Relaxed structures: GeSb2Te4

In a sheet of GeSb2Te4, one Sb atom in 8 (site 1 of 2) was replaced by Mg, Sn or Bi. All runs used one cell of 28 atoms, in which the atoms and the in-plane lattice relaxed.

Mg substituting for Sb (site 1 of 2) in a sheet of GeSb2Te4, 1 in 8, relaxed in r2SCAN:
28
Lattice="8.4536 0 0 -4.2268 7.3211 0 0 0 24.1935" pbc="T T F"
Te 0 0 6.533
Te -2.11 3.662 6.564
Te 2.11 3.662 6.564
Te 0 7.317 6.564
Ge 2.109 1.218 7.93
Ge 6.345 1.218 7.93
Ge 4.227 4.886 7.93
Ge 0 4.881 8.007
Te 4.227 2.44 10.139
Te 0 2.361 10.249
Te -2.182 6.141 10.249
Te 2.182 6.141 10.249
Sb -2.095 3.671 11.864
Sb 2.095 3.671 11.864
Sb 0 7.299 11.864
Mg 0 0 12.061
Te 2.063 1.191 13.87
Te 6.391 1.191 13.87
Te 0 4.881 13.9
Te 4.227 4.939 13.87
Sb 0 2.415 15.878
Sb -2.136 6.114 15.878
Sb 2.136 6.114 15.878
Sb 4.227 2.44 15.958
Te 0 0 17.635
Te 4.227 0.002 17.614
Te 2.115 3.659 17.614
Te 6.338 3.659 17.614

Mg substituting for Sb (site 1 of 2) in a sheet of GeSb2Te4, 1 in 8, relaxed in PBEsol:
28
Lattice="8.3488 0 0 -4.1744 7.2303 0 0 0 24.1935" pbc="T T F"
Te 0 0 6.646
Te -2.073 3.623 6.697
Te 2.073 3.623 6.697
Te 0 7.214 6.697
Ge 2.077 1.199 8.064
Ge 6.272 1.199 8.064
Ge 4.174 4.832 8.064
Ge 0 4.82 8.172
Te 4.174 2.41 10.097
Te 0 2.321 10.196
Te -2.164 6.07 10.196
Te 2.164 6.07 10.196
Sb -2.075 3.622 11.843
Sb 2.075 3.622 11.843
Sb 0 7.216 11.843
Mg 0 0 12.011
Te 2.046 1.181 13.812
Te 6.303 1.181 13.812
Te 4.174 4.868 13.812
Te 0 4.82 13.858
Sb 0 2.39 15.823
Sb 4.174 2.41 15.84
Sb -2.104 6.035 15.823
Sb 2.104 6.035 15.823
Te 4.174 0.008 17.543
Te 2.094 3.611 17.543
Te 6.255 3.611 17.543
Te 0 0 17.583

Sn substituting for Sb (site 1 of 2) in a sheet of GeSb2Te4, 1 in 8, relaxed in r2SCAN:
28
Lattice="8.4706 0 0 -4.2353 7.3358 0 0 0 24.1935" pbc="T T F"
Te 0 0 6.527
Te -2.113 3.67 6.513
Te 2.113 3.67 6.513
Te 0 7.331 6.513
Ge 2.133 1.232 7.893
Ge 6.338 1.232 7.893
Ge 4.235 4.873 7.893
Ge 0 4.891 7.953
Te 4.235 2.445 10.149
Te 0 2.456 10.157
Te -2.108 6.108 10.157
Te 2.108 6.108 10.157
Sb -2.101 3.677 11.882
Sb 2.101 3.677 11.882
Sb 0 7.317 11.882
Sn 0 0 11.971
Te 2.129 1.229 13.947
Te 6.342 1.229 13.947
Te 0 4.891 13.904
Te 4.235 4.878 13.947
Sb 4.235 2.445 15.905
Sb 0 2.447 15.961
Sb -2.116 6.112 15.961
Sb 2.116 6.112 15.961
Te 0 0 17.666
Te 4.235 -0.001 17.668
Te -2.117 3.668 17.668
Te 2.117 3.668 17.668

Sn substituting for Sb (site 1 of 2) in a sheet of GeSb2Te4, 1 in 8, relaxed in PBEsol:
28
Lattice="8.3687 0 0 -4.1843 7.2475 0 0 0 24.1935" pbc="T T F"
Te 0 0 6.659
Te -2.084 3.628 6.655
Te 2.084 3.628 6.655
Te 0 7.238 6.655
Ge 2.103 1.214 8.039
Ge 6.266 1.214 8.039
Ge 4.184 4.819 8.039
Ge 0 4.832 8.113
Te 0 2.421 10.103
Te 4.184 2.416 10.102
Te -2.088 6.037 10.103
Te 2.088 6.037 10.103
Sn 0 0 11.945
Sb -2.078 3.632 11.852
Sb 2.078 3.632 11.852
Sb 0 7.232 11.852
Te 0 4.832 13.85
Te 2.106 1.216 13.884
Te 6.262 1.216 13.884
Te 4.184 4.815 13.884
Sb 0 2.413 15.878
Sb 4.184 2.416 15.856
Sb -2.094 6.041 15.878
Sb 2.094 6.041 15.878
Te 0 0 17.594
Te -2.087 3.627 17.596
Te 2.087 3.627 17.596
Te 0 7.241 17.596

Bi substituting for Sb (site 1 of 2) in a sheet of GeSb2Te4, 1 in 8, relaxed in r2SCAN:
28
Lattice="8.5073 0 0 -4.2537 7.3675 0 0 0 24.1935" pbc="T T F"
Te 0 0 6.527
Te 4.254 0.008 6.504
Te 2.134 3.68 6.504
Te 6.374 3.68 6.504
Ge 2.137 1.234 7.889
Ge 6.371 1.234 7.889
Ge 0 4.912 7.887
Ge 4.254 4.9 7.889
Te 4.254 2.456 10.15
Te 0 2.481 10.153
Te -2.105 6.127 10.153
Te 2.105 6.127 10.153
Sb -2.108 3.694 11.855
Sb 2.108 3.694 11.855
Sb 0 7.346 11.855
Bi 0 0 12.026
Te 0 4.912 13.903
Te 2.159 1.247 13.964
Te 6.348 1.247 13.964
Te 4.254 4.874 13.964
Sb 0 2.448 15.924
Sb -2.133 6.143 15.924
Sb 2.133 6.143 15.924
Sb 4.254 2.456 16.101
Te 0 0 17.632
Te -2.106 3.696 17.684
Te 2.106 3.696 17.684
Te 0 7.344 17.684

Bi substituting for Sb (site 1 of 2) in a sheet of GeSb2Te4, 1 in 8, relaxed in PBEsol:
28
Lattice="8.4004 0 0 -4.2002 7.275 0 0 0 24.1935" pbc="T T F"
Te 4.2 0.009 6.648
Te 2.108 3.633 6.648
Te 6.292 3.633 6.648
Te 0 0 6.673
Ge 0 4.85 8.035
Ge 2.107 1.217 8.05
Ge 6.293 1.217 8.05
Ge 4.2 4.841 8.05
Te 4.2 2.425 10.112
Te 0 2.454 10.096
Te -2.075 6.048 10.096
Te 2.075 6.048 10.096
Sb -2.09 3.643 11.842
Sb 2.09 3.643 11.842
Sb 0 7.263 11.842
Bi 0 0 11.934
Te 2.139 1.235 13.9
Te 6.262 1.235 13.9
Te 0 4.85 13.854
Te 4.2 4.806 13.9
Sb 0 2.423 15.857
Sb -2.102 6.063 15.857
Sb 2.102 6.063 15.857
Sb 4.2 2.425 15.971
Te 0 0 17.568
Te -2.077 3.651 17.604
Te 2.077 3.651 17.604
Te 0 7.249 17.604
